AgZn5 (P-62m)

The starting structure is a calculated one from the Open Quantum Materials Database.

We optimised the atoms and lattice with plane-wave r2SCAN, keeping the symmetry. For comparison we relaxed it with the hybrid HSE06.

Computing times, on virtual CPUs of a shared Intel Xeon server
Method | k-points | One run
r2SCAN | 9×9×9 | 70 s on 1 CPU
r2SCAN+SOC | 9×9×9 | 3.3 min on 1 CPU
HSE06 | 7×7×7 | 1.7 min on 4 CPUs
One run is the wall time to compute the 6-atom cell from scratch, at fixed geometry with those k-points, plus any analysis of its bands, orbitals and charges, which differs between methods.

The plasma energy is the unscreened one, from the bands' slopes on the Fermi surface, which was sampled on a fine grid of its own, and not on the k-mesh. It is not the plasmon's energy, which is shifted by transitions between bands. Among metals that have been measured, Drude fits to optical data mostly come within 10% of such values for simple and noble metals. They are up to about 40% lower for transition metals and their compounds, and lower still for strongly correlated ones. The mean over directions is a root mean square. The resistivity is only the part that phonons cause in a perfect, ordered crystal, by the Boltzmann equation with harmonic phonons and no thermal expansion. In tests, half of 74 compounds measured 1.1 to 2 times r2SCAN's value, or 1.2 to 2.1 times PBEsol's, in part from their defects. A quarter measured more, carbides often several times as much, and a few about a third less than was computed. The mean over directions is the inverse of the mean conductivity, and is near a polycrystal's value. HSE06 tends to make a metal's bands too wide and its moments too large, so a GGA is often nearer to measurement.

The crystal is hexagonal, P-62m (No. 189), with a = 4.816 Å, c = 4.332 Å. Its sites are Zn 2c (1/3, 2/3, 0), 3g (0, 0.3472, 1/2); Ag 1a (0, 0, 0).

At 0 K, r2SCAN finds no imaginary vibration in a supercell of 162 atoms.

Method | Formation energy (eV/atom) | Volume per atom (Å³) | Resistivity from phonons at 300 K (mean over directions), in μΩ cm | Drude plasma energy (mean over directions), in eV
r2SCAN | −0.028 | 14.50 | 6.04 | 6.77
HSE06 | −0.047 | 15.17 | n/a | n/a

It has no band gap in r2SCAN, and the states at the Fermi level are mainly Zn p and Zn s. It has none in HSE06 either. The machine-learned potential SevenNet-0 has no result, as it relaxes the parent to another structure.